Relaxed structures: ZrV2CrC4

In ZrV2CrC4, every Zr atom was replaced by Ti or Hf. Each began in the structure of ZrV2CrC4, and the atoms and the lattice relaxed within its symmetry.

ZrV2CrC4 (R3m), spin-polarized, relaxed in PBEsol (VASP):
{"group": "R3m", "cell": {"a": 3.014, "c": 29.124}, "sites": [["C", "3a", 0, 0, 0.1263], ["C", "3a", 0, 0, 0.384], ["C", "3a", 0, 0, 0.6181], ["C", "3a", 0, 0, 0.872], ["Cr", "3a", 0, 0, 0.7541], ["V", "3a", 0, 0, 0.2452], ["V", "3a", 0, 0, 0.4994], ["Zr", "3a", 0, 0, 0.001]]}

HfV2CrC4 (R3m), spin-polarized, relaxed in r2SCAN (VASP) (doubtful):
{"group": "R3m", "cell": {"a": 3.049, "c": 29.193}, "sites": [["C", "3a", 0, 0, 0.127], ["C", "3a", 0, 0, 0.3813], ["C", "3a", 0, 0, 0.6194], ["C", "3a", 0, 0, 0.8727], ["Cr", "3a", 0, 0, 0.7536], ["Hf", "3a", 0, 0, 0.0005], ["V", "3a", 0, 0, 0.2454], ["V", "3a", 0, 0, 0.5002]]}

TiV2CrC4 (R3m), held on the lattice of ZrV2CrC4, spin-polarized, relaxed in PBEsol (VASP):
{"group": "R3m", "cell": {"a": 3.014, "c": 29.122}, "sites": [["C", "3a", 0, 0, 0.1264], ["C", "3a", 0, 0, 0.3769], ["C", "3a", 0, 0, 0.6213], ["C", "3a", 0, 0, 0.8751], ["Cr", "3a", 0, 0, 0.2488], ["Ti", "3a", 0, 0, 0.9993], ["V", "3a", 0, 0, 0.5001], ["V", "3a", 0, 0, 0.752]]}

TiV2CrC4 (R3m), held on the lattice of ZrV2CrC4, spin-polarized, relaxed in r2SCAN (VASP) (doubtful):
{"group": "R3m", "cell": {"a": 3.061, "c": 29.335}, "sites": [["C", "3a", 0, 0, 0.1259], ["C", "3a", 0, 0, 0.3771], ["C", "3a", 0, 0, 0.6226], ["C", "3a", 0, 0, 0.8737], ["Cr", "3a", 0, 0, 0.2491], ["Ti", "3a", 0, 0, 0.9998], ["V", "3a", 0, 0, 0.4996], ["V", "3a", 0, 0, 0.7522]]}
